Monoclinic BaAg2GeSeS3 from first principles

BaAg2GeSeS3 was modelled from BaAg2GeS4 (I-42m) by replacing 25% of the S by Se in an ordered pattern.

r2SCAN: meta-GGA DFT (VASP), gave the structure
PBEsol: plane-wave DFT (VASP), relaxed for itself
SevenNet-l3i5: machine-learned potential, relaxed for itself

Computing times, on virtual CPUs of a shared Intel Xeon server
Method | k-points | One run
r2SCAN (VASP) | 7×7×7 | not given
r2SCAN (GPAW) | 7×7×7 | 9.3 min on 8 CPUs
PBEsol (VASP) | 7×7×7 | not given
revTPSS (VASP) | 7×7×7 | not given
SevenNet-l3i5 | n/a | under 1 s on 1 CPU
One run is the wall time to compute the 8-atom cell from scratch, at fixed geometry with those k-points, plus any analysis of its bands, orbitals and charges, which differs between methods.

A machine-learned potential finds that this structure, once disturbed, distorts and gains at least 6 meV per atom. The formation energy's elemental references include the S8 molecule.

Property | r2SCAN | PBEsol | SevenNet-l3i5
Band gap (eV) | 0.86 | 0.32 | n/a
Formation energy (eV/atom) | −0.912 | −0.771 | −0.768
Volume per atom (Å³) | 24.46 | 23.51 | 25.35
Harmonic-mean electron mass (m_e) | 0.212 | 0.180 | n/a
Harmonic-mean hole mass (m_e) | 0.53 | 0.47 | n/a

In r2SCAN the gap is indirect; the valence edge is mainly Ag d and S p; the conduction edge is mainly Ag s and S s.

At 0 K, SevenNet-l3i5 finds a vibration that is very soft or unstable.

The crystal is monoclinic (Cm). Its primitive cell in fractional coordinates:
a, b, c = 6.354, 6.354, 6.371 Å; α, β, γ = 114.28°, 114.28°, 99.51°
Se 0.1538 0.1538 0.6132
S 0.8491 0.4715 0.0051
S 0.4715 0.8491 0.0051
S 0.5337 0.5337 0.378
Ge 0.5106 0.5106 0.0112
Ag 0.2509 0.7367 0.5001
Ag 0.7367 0.2509 0.5001
Ba 0.9937 0.9937 0.9873